Relaxed structures: Hf5In2

Films of Hf5In2 with (100) faces were cut to different thicknesses. Each has the bulk's composition, and bare surfaces. Indices refer to the conventional cell of the ordered crystal (C2/m). On the cubic axes of the simpler crystal in which In and Hf aren't told apart, (100) is of the type {211}. The in-plane lattice was held at the bulk's, and all atoms relaxed.

Hf5In2 (started in C2/m), relaxed in r2SCAN:
{"group": "P-1", "cell": {"a": 3.154, "b": 6.953, "c": 7.743, "alpha": 69.24, "beta": 89.95, "gamma": 76.9}, "sites": [["Hf", "1a", 0, 0, 0], ["Hf", "2i", 0.1452, 0.7095, 0.4296], ["Hf", "2i", 0.2814, 0.4378, 0.8466], ["In", "2i", 0.4278, 0.1443, 0.2756]]}

The (100) surface of Hf5In2 (C2/m), 6.3 Å film, relaxed in PBEsol:
7
Lattice="3.1016 -0.0006 0 -0.005 7.6424 0 0 0 18.537" pbc="T T F"
Hf 0 4.218 6.792
In 3.095 7.216 7.629
Hf 1.552 2.161 8.117
Hf 1.546 5.047 9.268
Hf 1.546 0.291 10.42
In 3.099 2.878 10.908
Hf 3.092 5.877 11.745

The (100) surface of Hf5In2 (C2/m), 6.3 Å film, relaxed in r2SCAN:
7
Lattice="3.1543 -0.0009 0 -0.0058 7.7415 0 0 0 18.537" pbc="T T F"
Hf 0.001 4.259 6.756
In 3.148 7.3 7.653
Hf 1.581 2.193 8.08
Hf 1.572 5.113 9.268
Hf 1.569 0.291 10.457
In 3.151 2.924 10.884
Hf 3.143 5.966 11.781

The (100) surface of Hf5In2 (C2/m), 12.6 Å film, relaxed in PBEsol:
14
Lattice="3.1016 -0.0006 0 -0.005 7.6424 0 0 0 24.8462" pbc="T T F"
Hf -0.001 4.614 6.784
Hf 1.55 2.276 7.578
In 3.096 7.37 8.145
Hf 1.548 4.939 9.335
In 3.099 2.463 10.197
Hf 1.545 7.509 11.061
Hf 3.097 5.082 12.081
Hf 1.547 2.417 12.766
Hf 3.094 7.633 13.785
In 1.545 5.037 14.649
Hf 3.096 2.561 15.511
In 1.548 0.129 16.701
Hf 3.094 5.223 17.268
Hf 1.543 2.886 18.062

The (100) surface of Hf5In2 (C2/m), 12.6 Å film, relaxed in r2SCAN:
14
Lattice="3.1543 -0.0009 0 -0.0058 7.7415 0 0 0 24.8462" pbc="T T F"
Hf -0.001 4.149 7.056
Hf 1.577 1.783 7.579
In -0.005 7.054 8.104
Hf 1.575 4.865 9.514
In 3.152 2.381 10.089
Hf 1.573 7.538 11.046
Hf -0.001 5.118 12.155
Hf 1.569 2.479 12.691
Hf 3.149 0.058 13.8
In 1.57 5.215 14.757
Hf 3.147 2.731 15.332
In 1.573 0.543 16.742
Hf 3.146 5.813 17.267
Hf 1.569 3.448 17.79

The (100) surface of Hf5In2 (C2/m), 18.9 Å film, relaxed in PBEsol:
21
Lattice="3.1016 -0.0006 0 -0.005 7.6424 0 0 0 31.1555" pbc="T T F"
Hf -0.001 4.197 6.953
Hf 1.549 1.896 7.763
In 3.096 7.037 8.049
Hf 1.548 4.802 9.419
In 3.099 2.403 10.294
Hf 1.545 7.456 10.942
Hf 3.098 5.076 12.12
Hf 1.547 2.467 12.853
Hf 3.094 7.619 13.647
In 1.546 4.99 14.743
Hf 3.098 2.452 15.578
In 1.543 7.557 16.412
Hf 3.096 4.927 17.508
Hf 1.547 2.438 18.303
Hf 3.092 7.47 19.036
Hf 1.544 5.091 20.214
In 3.096 2.501 20.861
Hf 1.546 0.103 21.736
In 3.095 5.51 23.107
Hf 1.544 3.009 23.392
Hf 3.095 0.708 24.202
